Relaxed structures: Ba2Cu3VS6

In Ba2Cu3VS6, one S atom in 12 (4-fold site) was replaced by P, Cl or Sb. All runs used one cell of 24 atoms, in which the atoms and the lattice relaxed.

Ba2Cu3VS6 (C2/c), relaxed in r2SCAN:
{"group": "C2/c", "cell": {"a": 15.148, "b": 8.958, "c": 10.641, "beta": 133.1}, "sites": [["Ba", "8f", 0.1816, 0.0336, 0.5567], ["Cu", "4e", 0, 0.3351, 0.25], ["Cu", "8f", 0.0101, 0.3353, 0.0078], ["S", "8f", 0.1141, 0.4995, 0.9813], ["S", "8f", 0.121, 0.2268, 0.7555], ["S", "8f", 0.1211, 0.187, 0.2394], ["V", "4e", 0, 0.3608, 0.75]]}

Ba2Cu3VS6 (C2/c), relaxed in PBEsol:
{"group": "C2/c", "cell": {"a": 14.871, "b": 8.803, "c": 10.542, "beta": 133.7}, "sites": [["Ba", "8f", 0.1806, 0.0334, 0.556], ["Cu", "4e", 0, 0.3355, 0.25], ["Cu", "8f", 0.008, 0.3389, 0.0071], ["S", "8f", 0.1187, 0.4995, 0.986], ["S", "8f", 0.122, 0.1846, 0.24], ["S", "8f", 0.1242, 0.2239, 0.7577], ["V", "4e", 0, 0.3592, 0.75]]}

P substituting for S (4-fold site) in Ba2Cu3VS6 (C2/c), 1 in 12, relaxed in r2SCAN:
24
Lattice="7.6279 -4.529 -0.0145 7.5604 4.4139 -0.0421 0.2252 -4.4963 7.7457" pbc="T T T"
Cu 7.636 -1.52 0.004
S 5.734 -0.031 0.077
Ba 2.351 -0.306 0.447
S 7.614 -2.951 1.744
S 11.616 -2.057 1.879
V 5.765 1.212 1.898
S 3.88 -2.785 2.038
Cu 5.829 -1.503 1.951
S 7.611 2.34 1.987
Ba 9.18 -0.417 3.392
P 5.764 -0.082 3.715
Cu 3.84 -1.408 3.813
Cu 11.692 -3.146 3.91
S 9.653 -4.527 3.999
Ba 6.202 -4.226 4.281
S 7.808 -6.97 5.691
S 11.52 -1.781 5.675
V 9.621 -5.819 5.769
Cu 9.624 -3.092 5.8
S 3.753 -2.537 5.809
S 7.755 -1.72 5.882
Ba 13.072 -4.326 7.256
S 9.678 -4.597 7.584
Cu 7.764 -3.088 7.668

P substituting for S (4-fold site) in Ba2Cu3VS6 (C2/c), 1 in 12, relaxed in PBEsol:
24
Lattice="7.4922 -4.4455 -0.092 7.4238 4.3285 -0.1179 0.1435 -4.411 7.5909" pbc="T T T"
Cu 7.48 -1.475 -0.079
S 5.597 -0.028 -0.014
Ba 2.301 -0.291 0.416
S 7.479 -2.911 1.65
S 11.37 -1.986 1.715
Cu 5.702 -1.473 1.84
V 5.65 1.209 1.807
S 3.777 -2.754 1.943
S 7.488 2.335 1.88
Ba 8.994 -0.402 3.23
P 5.668 -0.08 3.631
Cu 11.421 -3.099 3.711
Cu 3.744 -1.381 3.715
S 9.416 -4.446 3.782
Ba 6.036 -4.143 4.126
S 7.565 -6.875 5.48
V 9.379 -5.733 5.549
S 11.269 -1.733 5.465
Cu 9.395 -3.04 5.585
S 3.642 -2.534 5.671
S 7.547 -1.665 5.676
Ba 12.766 -4.256 6.984
S 9.458 -4.515 7.368
Cu 7.57 -3.061 7.442

Cl substituting for S (4-fold site) in Ba2Cu3VS6 (C2/c), 1 in 12, spin-polarized, relaxed in r2SCAN:
24
Lattice="7.7048 -4.5026 0.1635 7.6853 4.4668 0.2396 0.4398 -4.4196 7.8413" pbc="T T T"
Cu 7.829 -1.442 0.307
S 5.897 -0.006 0.35
Ba 2.364 -0.258 0.463
Cu 5.921 -1.896 1.872
S 3.883 -2.705 1.975
S 11.625 -2.145 2.143
V 5.812 1.278 2.149
S 7.954 -2.717 2.193
S 7.652 2.505 2.265
Ba 9.322 -0.182 3.6
Cu 3.739 -1.691 3.893
Cl 5.994 0.019 4.054
S 9.968 -4.476 4.346
Cu 11.596 -2.736 4.272
Ba 6.645 -4.186 4.684
S 4.06 -2.481 5.961
S 8.202 -6.9 6.127
V 10.004 -5.712 6.151
Cu 10.007 -2.952 6.217
S 12.018 -1.721 6.168
S 8.13 -1.607 6.16
Ba 13.384 -4.257 7.633
S 10.074 -4.454 7.928
Cu 7.879 -2.745 8.022

Cl substituting for S (4-fold site) in Ba2Cu3VS6 (C2/c), 1 in 12, spin-polarized, relaxed in PBEsol:
24
Lattice="7.4804 -4.362 -0.0074 7.517 4.4254 0.0696 0.231 -4.3254 7.6733" pbc="T T T"
Cu 7.614 -1.326 0.106
S 5.645 0.055 0.104
Ba 2.271 -0.292 0.428
Cu 5.705 -1.577 1.709
S 11.247 -1.996 1.831
V 5.617 1.264 1.93
S 3.842 -2.749 1.958
S 7.688 -2.615 1.956
S 7.448 2.481 2.056
Ba 9.069 -0.154 3.435
Cu 3.542 -1.621 3.769
Cu 11.248 -2.748 3.917
Cl 5.771 0.107 3.87
S 9.521 -4.328 3.988
Ba 6.258 -4.03 4.326
S 11.522 -1.535 5.744
S 7.786 -6.717 5.791
V 9.578 -5.517 5.827
Cu 9.591 -2.821 5.825
S 3.859 -2.396 5.834
S 7.701 -1.517 5.872
Ba 12.938 -4.052 7.256
S 9.644 -4.246 7.604
Cu 7.638 -2.812 7.689

Sb substituting for S (4-fold site) in Ba2Cu3VS6 (C2/c), 1 in 12, relaxed in r2SCAN:
24
Lattice="7.7494 -4.6056 -0.0836 7.6324 4.406 0.0094 0.2441 -4.4278 7.7573" pbc="T T T"
Cu 7.716 -1.528 -0.015
S 5.81 -0.027 0.083
Ba 2.387 -0.332 0.408
S 7.716 -3.003 1.701
S 11.784 -2.142 1.797
Cu 5.914 -1.545 1.863
V 5.842 1.243 1.879
S 3.924 -2.776 1.967
S 7.685 2.356 1.962
Ba 9.46 -0.461 3.338
Cu 3.667 -1.565 3.799
Cu 11.832 -3.042 3.875
S 9.818 -4.553 3.954
Sb 5.925 -0.18 4.001
Ba 6.335 -4.119 4.343
S 7.799 -6.866 5.666
V 9.685 -5.835 5.727
S 11.71 -1.748 5.681
Cu 9.862 -3.111 5.782
S 3.586 -2.628 5.794
S 8.006 -1.677 5.921
Ba 13.292 -4.289 7.434
S 9.835 -4.608 7.548
Cu 7.92 -3.092 7.688

Sb substituting for S (4-fold site) in Ba2Cu3VS6 (C2/c), 1 in 12, relaxed in PBEsol:
24
Lattice="7.6111 -4.5093 -0.155 7.4967 4.3164 -0.077 0.1587 -4.349 7.6184" pbc="T T T"
Cu 7.57 -1.483 -0.095
S 5.678 -0.028 -0.019
Ba 2.356 -0.323 0.381
S 7.603 -2.941 1.625
S 11.496 -2.091 1.619
Cu 5.8 -1.513 1.753
V 5.708 1.238 1.777
S 7.525 2.381 1.841
S 3.847 -2.748 1.896
Ba 9.267 -0.437 3.173
Cu 11.517 -3.03 3.669
Cu 3.576 -1.527 3.712
S 9.562 -4.473 3.75
Sb 5.83 -0.169 3.904
Ba 6.164 -4.04 4.193
S 7.569 -6.787 5.479
V 9.446 -5.742 5.531
S 11.461 -1.712 5.463
Cu 9.619 -3.053 5.572
S 3.505 -2.601 5.682
S 7.795 -1.615 5.724
Ba 12.99 -4.244 7.188
S 9.602 -4.51 7.347
Cu 7.709 -3.055 7.474
